Crystal record: DyCoHg3 (Pm-3m)

The starting structure is that of GdRuGa3 (Pm-3m), with Gd replaced by Dy, Ru replaced by Co, and Ga replaced by Hg.

VASP relaxed the atoms and the lattice in PBE, with PBE PAW potentials (Co, Dy_3, Hg), a 520 eV cutoff, Gaussian smearing of 0.1 eV and 4×4×4 k-points along the computed cell's own vectors. The spins are collinear and spin–orbit coupling is left out, so no moment has an orbital part. An atom's moment is the part within a sphere round it, so the atoms' moments needn't add up to the cell's. In a test, such moments on V to Ni lay typically 0.2 to 0.4 μB from measured ordered moments. In a test, a search of spin orders like the one below ended with antiparallel spins for three in four known antiferromagnets, and with parallel ones for seven in eight ferromagnets.

Computing times, on virtual CPUs of a shared Intel Xeon server
Method | k-points | Work | Runs | Total CPU time
PBE (VASP) | 4×4×4 | 1 cell of 15 atoms, relaxed | 3 | 78 min
A total includes any relaxation, mostly from another method's geometry, and further runs for band edges, spin states, other properties or references, whose cells and meshes can differ.

The 4f electrons of Dy are frozen in the core, as in Dy³⁺, so no computed moment includes theirs. By Hund's rules the free ion has 10 μB, from spin and orbit together, and a crystal's field can lower that. The PBE formation energy is against the pure elements, each relaxed by the same method, and has no fitted corrections. In a test on known compounds, such values lay typically 0.05 eV per atom from measured enthalpies, and over 0.18 in one case of ten. It doesn't show whether the crystal is stable against other compounds.

Net spin moment of the 15-atom cell, without the 4f electrons of Dy: PBE gives 4.22 μB
Formation energy: PBE gives −0.076 eV/atom
Volume: PBE gives 21.30 Å³ per atom

In PBE the state given has parallel spins, and no gap or one of under 0.1 eV. Its spins started with sizes of 2.5 μB on Co. The crystal was first relaxed from a start with parallel spins, and one other pattern of signs was then tried at that geometry. The first state is the one given. The other had antiparallel spins that don't cancel, with a net moment of 1.53 μB for this cell, and lay 5 meV per atom of Co above it. So small a difference leaves the true order open. The relaxation kept the symmetry of the atoms and their starting spins. Any distortions of under 0.02 Å were then averaged out.

The crystal is cubic, Pm-3m (No. 221), with a = 6.836 Å. These and the sites are of the conventional cell, and the computed one has 15 atoms.

Element | Site | Position | Spin moment in PBE, without the 4f electrons of Dy (μB)
Co | 3d | 0, 0, 1/2 | 1.51
Dy | 3c | 0, 1/2, 1/2 | −0.05
Hg | 1b | 1/2, 1/2, 1/2 | 0.00
Hg | 8g | 0.2192, 0.2192, 0.2192 | −0.01